Monoclinic CdPSe2S from first principles

The starting structure is a calculated one, made by putting other elements into a structure from the Materials Project or the Crystallography Open Database and relaxing it with the learned potential PET-OMat.

How was it computed?
The geometry is from HSE06+D3 (VASP, 450 eV cutoff) under symmetry constraints. Single-point runs followed with LDA+SOC (our DFT code). Values from r2SCAN+D3(BJ) (our DFT code) follow a separate relaxation.

Computing times, on virtual CPUs of a shared AMD EPYC server
Method | k-points | One run
HSE06+D3 (VASP) | 3×3×3 | not given
r2SCAN+D3(BJ) (our DFT code) | 5×5×4 | 74 s on 1 CPU
LDA+SOC (our DFT code) | 5×5×4 | 54 s on 4 CPUs
GLLB-SC (GPAW) | 5×5×4 | not given
TM (VASP) | 5×5×4 | not given
r2SCAN+D3(BJ)-ATM (our DFT code) | 5×5×4 | 46 s on 1 CPU
One run is the wall time to compute the 10-atom cell from scratch, at fixed geometry with those k-points, plus any analysis of its bands, orbitals and charges, which differs between methods. Semilocal runs correct the energies, forces and stresses of HSE06+D3 (VASP) for a coarse k-mesh, and a single run's time leaves them out.

The formation energy's elemental references include orthorhombic P and the S8 molecule. HSE06+D3 (VASP): In tests on layered crystals, this functional mostly had a layer's own lattice within 1%, but put the layers 2 to 3% too far apart. The HSE06+D3 k-mesh is coarse, which can put its gap about 0.05 eV off.

Where are the atoms?
data_CdPSe2S
_symmetry_space_group_name_H-M 'C2/m'
_symmetry_Int_Tables_number 12
_cell_length_a 6.36
_cell_length_b 11.266
_cell_length_c 7.091
_cell_angle_alpha 90
_cell_angle_beta 105.65
_cell_angle_gamma 90
loop_
_atom_site_label
_atom_site_fract_x
_atom_site_fract_y
_atom_site_fract_z
P1 0.5412 0 0.1635
S1 0.258 0 0.2387
Se1 0.2366 0.341 0.262
Cd1 0 0.1676 0

Cd has 2 S at 2.76 and 4 Se at 2.82 to 2.83 Å.

What does the calculation predict?
Property | HSE06+D3 | r2SCAN+D3(BJ) | LDA+SOC
Band gap (eV) | 2.33 | 1.80 | 1.07
Formation energy (eV/atom) | n/a | −0.481 | n/a
Volume per atom (Å³) | 24.46 | 23.93 | n/a
Harmonic-mean electron mass (m_e) | 0.242 | 0.251 | 0.207

In HSE06+D3 the gap is indirect. rVV10 in the program VASP disagrees on the formation energy, giving −0.352 eV/atom.

What is known of its stability?
At 0 K, rVV10 in our DFT code finds no imaginary vibration at the zone centre.